Relaxed structures: Nb2AsP

A uniaxial stress strained Nb2AsP along [010]. Positive strain is tensile. Indices refer to the conventional cell of the ordered crystal (Imm2). On the tetragonal axes of the simpler crystal in which P and As aren't told apart, [010] is of the type <100>. The atoms and the rest of the lattice relaxed, so that the only stress is the imposed one.

Nb2AsP (Imm2), -1.5% uniaxial strain along [010], relaxed in PBEsol (VASP):
{"group": "Imm2", "cell": {"a": 3.352, "b": 3.373, "c": 11.514}, "sites": [["As", "2a", 0, 0, 0.8326], ["Nb", "2a", 0, 0, 0.2451], ["Nb", "2b", 0, 0.5, 0.5048], ["P", "2b", 0, 0.5, 0.0827]]}

Nb2AsP (Imm2), +1.5% uniaxial strain along [010], relaxed in PBEsol (VASP):
{"group": "Imm2", "cell": {"a": 3.337, "b": 3.454, "c": 11.385}, "sites": [["As", "2a", 0, 0, 0.6674], ["Nb", "2a", 0, 0, 0.2535], ["Nb", "2b", 0, 0.5, 0.4954], ["P", "2b", 0, 0.5, 0.9185]]}

Nb2AsP (Imm2), +3% uniaxial strain along [010], relaxed in PBEsol (VASP):
{"group": "Imm2", "cell": {"a": 3.32, "b": 3.505, "c": 11.328}, "sites": [["As", "2b", 0, 0.5, 0.6674], ["Nb", "2a", 0, 0, 0.4955], ["Nb", "2b", 0, 0.5, 0.2529], ["P", "2a", 0, 0, 0.919]]}

Nb2AsP (Imm2), +3% uniaxial strain along [010], other dimensions held, relaxed in PBEsol (VASP):
{"group": "Imm2", "cell": {"a": 3.354, "b": 3.505, "c": 11.446}, "sites": [["As", "2a", 0, 0, 0.6674], ["Nb", "2a", 0, 0, 0.2533], ["Nb", "2b", 0, 0.5, 0.4955], ["P", "2b", 0, 0.5, 0.9185]]}
